Relaxed structures: SnC

In SnC, every Sn atom was replaced by Zr, Hf or W. Each began in the structure of SnC, and the atoms and the lattice relaxed within its symmetry.

ZrC (P63mc), unstable to distortion according to a learned potential, relaxed in PBEsol (VASP):
{"group": "P6_3mc", "cell": {"a": 3.78, "c": 9.451}, "sites": [["C", "2a", 0, 0, 0.0405], ["C", "2b", "1/3", "2/3", 0.7943], ["Zr", "2a", 0, 0, 0.2702], ["Zr", "2b", "1/3", "2/3", 0.519]]}

HfC (P63mc), relaxed in PBEsol (VASP):
{"group": "P6_3mc", "cell": {"a": 3.769, "c": 9.233}, "sites": [["C", "2a", 0, 0, 0.0392], ["C", "2b", "1/3", "2/3", 0.7834], ["Hf", "2a", 0, 0, 0.2742], ["Hf", "2b", "1/3", "2/3", 0.5273]]}

WC (P63mc), unstable to distortion according to a learned potential, relaxed in PBEsol (VASP):
{"group": "P6_3mc", "cell": {"a": 3.116, "c": 11.878}, "sites": [["C", "2a", 0, 0, 0.4895], ["C", "2b", "1/3", "2/3", 0.7404], ["W", "2a", 0, 0, 0.3218], ["W", "2b", "1/3", "2/3", 0.5723]]}

ZrC (P63mc), held on the lattice of SnC, relaxed in PBEsol (VASP):
{"group": "P6_3mc", "cell": {"a": 3.556, "c": 11.628}, "sites": [["C", "2a", 0, 0, 0.0026], ["C", "2b", "1/3", "2/3", 0.7487], ["Zr", "2a", 0, 0, 0.3116], ["Zr", "2b", "1/3", "2/3", 0.5611]]}
